Relaxed structures: HfZr3TiO10

In HfZr3TiO10, every Ti atom was replaced by Si, V, Ge or Sn. Each began in the structure of HfZr3TiO10, and the atoms and the lattice relaxed within its symmetry.

HfZr3TiO10 (R3m), unstable to distortion according to a learned potential, relaxed in PBEsol (VASP):
{"group": "R3m", "cell": {"a": 3.553, "c": 42.996}, "sites": [["Hf", "3a", 0, 0, 0.0029], ["O", "3a", 0, 0, 0.0524], ["O", "3a", 0, 0, 0.1476], ["O", "3a", 0, 0, 0.2506], ["O", "3a", 0, 0, 0.3529], ["O", "3a", 0, 0, 0.4464], ["O", "3a", 0, 0, 0.55], ["O", "3a", 0, 0, 0.6529], ["O", "3a", 0, 0, 0.7468], ["O", "3a", 0, 0, 0.8487], ["O", "3a", 0, 0, 0.952], ["Ti", "3a", 0, 0, 0.3995], ["Zr", "3a", 0, 0, 0.1992], ["Zr", "3a", 0, 0, 0.6013], ["Zr", "3a", 0, 0, 0.7968]]}

HfZr3SiO10 (R3m), unstable to distortion according to a learned potential, relaxed in PBEsol (VASP):
{"group": "R3m", "cell": {"a": 3.56, "c": 41.873}, "sites": [["Hf", "3a", 0, 0, 0.0059], ["O", "3a", 0, 0, 0.0553], ["O", "3a", 0, 0, 0.1449], ["O", "3a", 0, 0, 0.251], ["O", "3a", 0, 0, 0.3575], ["O", "3a", 0, 0, 0.4416], ["O", "3a", 0, 0, 0.5497], ["O", "3a", 0, 0, 0.6556], ["O", "3a", 0, 0, 0.7441], ["O", "3a", 0, 0, 0.8477], ["O", "3a", 0, 0, 0.9531], ["Si", "3a", 0, 0, 0.3996], ["Zr", "3a", 0, 0, 0.1985], ["Zr", "3a", 0, 0, 0.6019], ["Zr", "3a", 0, 0, 0.7937]]}

HfZr3VO10 (R3m), spin-polarized, unstable to distortion according to a learned potential, relaxed in PBEsol (VASP):
{"group": "R3m", "cell": {"a": 3.539, "c": 42.934}, "sites": [["Hf", "3a", 0, 0, 0.9964], ["O", "3a", 0, 0, 0.0475], ["O", "3a", 0, 0, 0.1518], ["O", "3a", 0, 0, 0.2545], ["O", "3a", 0, 0, 0.3468], ["O", "3a", 0, 0, 0.45], ["O", "3a", 0, 0, 0.5542], ["O", "3a", 0, 0, 0.6465], ["O", "3a", 0, 0, 0.7494], ["O", "3a", 0, 0, 0.8528], ["O", "3a", 0, 0, 0.9464], ["V", "3a", 0, 0, 0.6004], ["Zr", "3a", 0, 0, 0.2038], ["Zr", "3a", 0, 0, 0.3985], ["Zr", "3a", 0, 0, 0.801]]}

HfZr3GeO10 (R3m), unstable to distortion according to a learned potential, relaxed in PBEsol (VASP):
{"group": "R3m", "cell": {"a": 3.549, "c": 43.116}, "sites": [["Ge", "3a", 0, 0, 0.3995], ["Hf", "3a", 0, 0, 0.003], ["O", "3a", 0, 0, 0.0524], ["O", "3a", 0, 0, 0.1476], ["O", "3a", 0, 0, 0.2505], ["O", "3a", 0, 0, 0.3537], ["O", "3a", 0, 0, 0.4454], ["O", "3a", 0, 0, 0.5501], ["O", "3a", 0, 0, 0.6529], ["O", "3a", 0, 0, 0.7468], ["O", "3a", 0, 0, 0.8488], ["O", "3a", 0, 0, 0.952], ["Zr", "3a", 0, 0, 0.1993], ["Zr", "3a", 0, 0, 0.6012], ["Zr", "3a", 0, 0, 0.7967]]}

HfZr3SnO10 (R3m), unstable to distortion according to a learned potential, relaxed in PBEsol (VASP):
{"group": "R3m", "cell": {"a": 3.559, "c": 44.376}, "sites": [["Hf", "3a", 0, 0, 0.0007], ["O", "3a", 0, 0, 0.0496], ["O", "3a", 0, 0, 0.1497], ["O", "3a", 0, 0, 0.2501], ["O", "3a", 0, 0, 0.3502], ["O", "3a", 0, 0, 0.4495], ["O", "3a", 0, 0, 0.5499], ["O", "3a", 0, 0, 0.6508], ["O", "3a", 0, 0, 0.7499], ["O", "3a", 0, 0, 0.8493], ["O", "3a", 0, 0, 0.9509], ["Sn", "3a", 0, 0, 0.6005], ["Zr", "3a", 0, 0, 0.1995], ["Zr", "3a", 0, 0, 0.3998], ["Zr", "3a", 0, 0, 0.7996]]}

HfZr3SiO10 (R3m), held on the lattice of HfZr3TiO10, relaxed in r2SCAN (VASP):
{"group": "R3m", "cell": {"a": 3.567, "c": 43.212}, "sites": [["Hf", "3a", 0, 0, 0.0066], ["O", "3a", 0, 0, 0.0547], ["O", "3a", 0, 0, 0.1442], ["O", "3a", 0, 0, 0.2509], ["O", "3a", 0, 0, 0.3584], ["O", "3a", 0, 0, 0.4404], ["O", "3a", 0, 0, 0.5501], ["O", "3a", 0, 0, 0.6563], ["O", "3a", 0, 0, 0.7444], ["O", "3a", 0, 0, 0.8475], ["O", "3a", 0, 0, 0.9536], ["Si", "3a", 0, 0, 0.3994], ["Zr", "3a", 0, 0, 0.1985], ["Zr", "3a", 0, 0, 0.6021], ["Zr", "3a", 0, 0, 0.7928]]}

HfZr3SiO10 (R3m), held on the lattice of HfZr3TiO10, relaxed in PBEsol (VASP):
{"group": "R3m", "cell": {"a": 3.553, "c": 42.995}, "sites": [["Hf", "3a", 0, 0, 0.9939], ["O", "3a", 0, 0, 0.0467], ["O", "3a", 0, 0, 0.1524], ["O", "3a", 0, 0, 0.2554], ["O", "3a", 0, 0, 0.3444], ["O", "3a", 0, 0, 0.45], ["O", "3a", 0, 0, 0.5588], ["O", "3a", 0, 0, 0.6422], ["O", "3a", 0, 0, 0.7492], ["O", "3a", 0, 0, 0.8552], ["O", "3a", 0, 0, 0.9454], ["Si", "3a", 0, 0, 0.6005], ["Zr", "3a", 0, 0, 0.2065], ["Zr", "3a", 0, 0, 0.3981], ["Zr", "3a", 0, 0, 0.8014]]}
